Relaxed structures: Pb2Cd2SnSe5

The Sn and Pb atoms of Pb2Cd2SnSe5 were arranged in different patterns on the sites that they share. All patterns used one cell of 20 atoms with 6 of these sites, and the atoms and the lattice relaxed.

Pb2Cd2SnSe5 (R-3m), R-3m order with 0% unlike pairs, relaxed in r2SCAN (VASP):
{"group": "R-3m", "cell": {"a": 4.219, "c": 51.343}, "sites": [["Cd", "6c", 0, 0, 0.3979], ["Pb", "6c", 0, 0, 0.2025], ["Se", "3b", 0, 0, 0.5], ["Se", "6c", 0, 0, 0.0944], ["Se", "6c", 0, 0, 0.2989], ["Sn", "3a", 0, 0, 0]]}

Pb2Cd2SnSe5 (R-3m), R-3m order with 0% unlike pairs, relaxed in PBEsol (VASP):
{"group": "R-3m", "cell": {"a": 4.182, "c": 50.496}, "sites": [["Cd", "6c", 0, 0, 0.3978], ["Pb", "6c", 0, 0, 0.2025], ["Se", "3b", 0, 0, 0.5], ["Se", "6c", 0, 0, 0.0942], ["Se", "6c", 0, 0, 0.2988], ["Sn", "3a", 0, 0, 0]]}

Pb2Cd2SnSe5 (R-3m), R-3m order with 25% unlike pairs, relaxed in r2SCAN (VASP):
{"group": "R-3m", "cell": {"a": 4.213, "c": 102.86}, "sites": [["Cd", "6c", 0, 0, 0.1998], ["Cd", "6c", 0, 0, 0.3002], ["Pb", "3a", 0, 0, 0], ["Pb", "3b", 0, 0, 0.5], ["Pb", "6c", 0, 0, 0.1003], ["Se", "6c", 0, 0, 0.0483], ["Se", "6c", 0, 0, 0.1484], ["Se", "6c", 0, 0, 0.251], ["Se", "6c", 0, 0, 0.3516], ["Se", "6c", 0, 0, 0.4518], ["Sn", "6c", 0, 0, 0.3988]]}

Pb2Cd2SnSe5 (R-3m), R-3m order with 25% unlike pairs, relaxed in PBEsol (VASP):
{"group": "R-3m", "cell": {"a": 4.174, "c": 101.283}, "sites": [["Cd", "6c", 0, 0, 0.1998], ["Cd", "6c", 0, 0, 0.3002], ["Pb", "3a", 0, 0, 0], ["Pb", "3b", 0, 0, 0.5], ["Pb", "6c", 0, 0, 0.1003], ["Se", "6c", 0, 0, 0.0482], ["Se", "6c", 0, 0, 0.1483], ["Se", "6c", 0, 0, 0.2511], ["Se", "6c", 0, 0, 0.3517], ["Se", "6c", 0, 0, 0.4519], ["Sn", "6c", 0, 0, 0.3988]]}

Pb2Cd2SnSe5 (R3m), R3m order with 25% unlike pairs, relaxed in r2SCAN (VASP):
{"group": "R3m", "cell": {"a": 4.212, "c": 51.422}, "sites": [["Cd", "3a", 0, 0, 0.3998], ["Cd", "3a", 0, 0, 0.6006], ["Pb", "3a", 0, 0, 0.0002], ["Pb", "3a", 0, 0, 0.201], ["Se", "3a", 0, 0, 0.097], ["Se", "3a", 0, 0, 0.2973], ["Se", "3a", 0, 0, 0.4984], ["Se", "3a", 0, 0, 0.7037], ["Se", "3a", 0, 0, 0.9041], ["Sn", "3a", 0, 0, 0.7978]]}

Pb2Cd2SnSe5 (R3m), R3m order with 25% unlike pairs, relaxed in PBEsol (VASP):
{"group": "R3m", "cell": {"a": 4.174, "c": 50.644}, "sites": [["Cd", "3a", 0, 0, 0.3993], ["Cd", "3a", 0, 0, 0.6002], ["Pb", "3a", 0, 0, 0.799], ["Pb", "3a", 0, 0, 0.9997], ["Se", "3a", 0, 0, 0.0957], ["Se", "3a", 0, 0, 0.2961], ["Se", "3a", 0, 0, 0.5016], ["Se", "3a", 0, 0, 0.7029], ["Se", "3a", 0, 0, 0.9031], ["Sn", "3a", 0, 0, 0.2022]]}

Pb2Cd2SnSe5 (R3m), R3m order with 12% unlike pairs, relaxed in r2SCAN (VASP):
{"group": "R3m", "cell": {"a": 4.215, "c": 102.755}, "sites": [["Cd", "3a", 0, 0, 0.2003], ["Cd", "3a", 0, 0, 0.3007], ["Cd", "3a", 0, 0, 0.6985], ["Cd", "3a", 0, 0, 0.8007], ["Pb", "3a", 0, 0, 0.1008], ["Pb", "3a", 0, 0, 0.3984], ["Pb", "3a", 0, 0, 0.5005], ["Pb", "3a", 0, 0, 0.6009], ["Se", "3a", 0, 0, 0.0468], ["Se", "3a", 0, 0, 0.149], ["Se", "3a", 0, 0, 0.2496], ["Se", "3a", 0, 0, 0.3502], ["Se", "3a", 0, 0, 0.4524], ["Se", "3a", 0, 0, 0.5489], ["Se", "3a", 0, 0, 0.6491], ["Se", "3a", 0, 0, 0.7496], ["Se", "3a", 0, 0, 0.8522], ["Se", "3a", 0, 0, 0.9525], ["Sn", "3a", 0, 0, 0.8993], ["Sn", "3a", 0, 0, 0.9996]]}

Pb2Cd2SnSe5 (R3m), R3m order with 12% unlike pairs, relaxed in PBEsol (VASP):
{"group": "R3m", "cell": {"a": 4.178, "c": 101.139}, "sites": [["Cd", "3a", 0, 0, 0.1993], ["Cd", "3a", 0, 0, 0.3015], ["Cd", "3a", 0, 0, 0.6992], ["Cd", "3a", 0, 0, 0.7997], ["Pb", "3a", 0, 0, 0.3991], ["Pb", "3a", 0, 0, 0.4995], ["Pb", "3a", 0, 0, 0.6017], ["Pb", "3a", 0, 0, 0.8992], ["Se", "3a", 0, 0, 0.0474], ["Se", "3a", 0, 0, 0.1477], ["Se", "3a", 0, 0, 0.2504], ["Se", "3a", 0, 0, 0.3509], ["Se", "3a", 0, 0, 0.4512], ["Se", "3a", 0, 0, 0.5475], ["Se", "3a", 0, 0, 0.6498], ["Se", "3a", 0, 0, 0.7504], ["Se", "3a", 0, 0, 0.8511], ["Se", "3a", 0, 0, 0.9533], ["Sn", "3a", 0, 0, 0.0004], ["Sn", "3a", 0, 0, 0.1007]]}
